Relaxed structures: Sr3Pd

One point defect at a time was put into Sr3Pd: Pd vacancy; O interstitial. The perfect cell has 24 atoms. Its lattice was held, and the atoms relaxed.

A neutral Pd vacancy in Sr3Pd (Cmcm), 24-atom cell, relaxed in r2SCAN:
{"group": "Amm2", "cell": {"a": 10.461, "b": 12.861, "c": 14.132}, "sites": [["Pd", "2b", 0.5, 0, 0.5862], ["Pd", "4d", 0, 0.1709, 0.5797], ["Pd", "4e", 0.5, 0.1667, 0.0892], ["Sr", "2a", 0, 0, 0.4235], ["Sr", "2b", 0.5, 0, 0.2448], ["Sr", "4c", 0.1779, 0, 0.6869], ["Sr", "4c", 0.3289, 0, 0.977], ["Sr", "4d", 0, 0.1692, 0.9191], ["Sr", "4e", 0.5, 0.1651, 0.7437], ["Sr", "8f", 0.1829, 0.1704, 0.1886], ["Sr", "8f", 0.3217, 0.1677, 0.4806]]}

A neutral Pd vacancy in Sr3Pd (Cmcm), 24-atom cell, relaxed in PBEsol:
{"group": "Amm2", "cell": {"a": 10.191, "b": 12.732, "c": 13.745}, "sites": [["Pd", "2b", 0.5, 0, 0.5874], ["Pd", "4d", 0, 0.1712, 0.5786], ["Pd", "4e", 0.5, 0.1664, 0.0902], ["Sr", "2a", 0, 0, 0.4204], ["Sr", "2b", 0.5, 0, 0.2488], ["Sr", "4c", 0.1803, 0, 0.6863], ["Sr", "4c", 0.3268, 0, 0.9775], ["Sr", "4d", 0, 0.1689, 0.9153], ["Sr", "4e", 0.5, 0.1655, 0.7475], ["Sr", "8f", 0.1847, 0.1698, 0.1879], ["Sr", "8f", 0.3195, 0.1677, 0.481]]}

A neutral O interstitial in Sr3Pd (Cmcm), 24-atom cell, relaxed in r2SCAN:
{"group": "C2", "cell": {"a": 14.132, "b": 12.861, "c": 10.461, "beta": 90.0}, "sites": [["O", "2b", 0, 0.2786, 0.5], ["Pd", "4c", 0.2395, 0.1694, 0.2442], ["Pd", "4c", 0.2426, 0.4989, 0.2547], ["Pd", "4c", 0.2496, 0.3352, 0.7589], ["Sr", "4c", 0.0725, 0.3323, 0.2923], ["Sr", "4c", 0.0906, 0.9961, 0.2446], ["Sr", "4c", 0.0924, 0.6689, 0.2503], ["Sr", "4c", 0.1327, 0.1758, 0.5726], ["Sr", "4c", 0.1455, 0.4976, 0.9379], ["Sr", "4c", 0.1471, 0.1693, 0.9363], ["Sr", "4c", 0.1489, 0.8357, 0.571], ["Sr", "4c", 0.15, 0.8338, 0.9223], ["Sr", "4c", 0.1541, 0.5103, 0.579]]}

A neutral O interstitial in Sr3Pd (Cmcm), 24-atom cell, relaxed in PBEsol:
{"group": "C2", "cell": {"a": 13.745, "b": 12.732, "c": 10.191, "beta": 90.0}, "sites": [["O", "2b", 0, 0.2808, 0.5], ["Pd", "4c", 0.2401, 0.1689, 0.2455], ["Pd", "4c", 0.2418, 0.4994, 0.2535], ["Pd", "4c", 0.248, 0.8352, 0.2426], ["Sr", "4c", 0.0708, 0.3326, 0.2868], ["Sr", "4c", 0.0866, 0.9971, 0.2459], ["Sr", "4c", 0.0877, 0.669, 0.2495], ["Sr", "4c", 0.1351, 0.1757, 0.5695], ["Sr", "4c", 0.1462, 0.4983, 0.9378], ["Sr", "4c", 0.1476, 0.1689, 0.9366], ["Sr", "4c", 0.1487, 0.8349, 0.5689], ["Sr", "4c", 0.15, 0.8344, 0.9252], ["Sr", "4c", 0.153, 0.508, 0.5747]]}
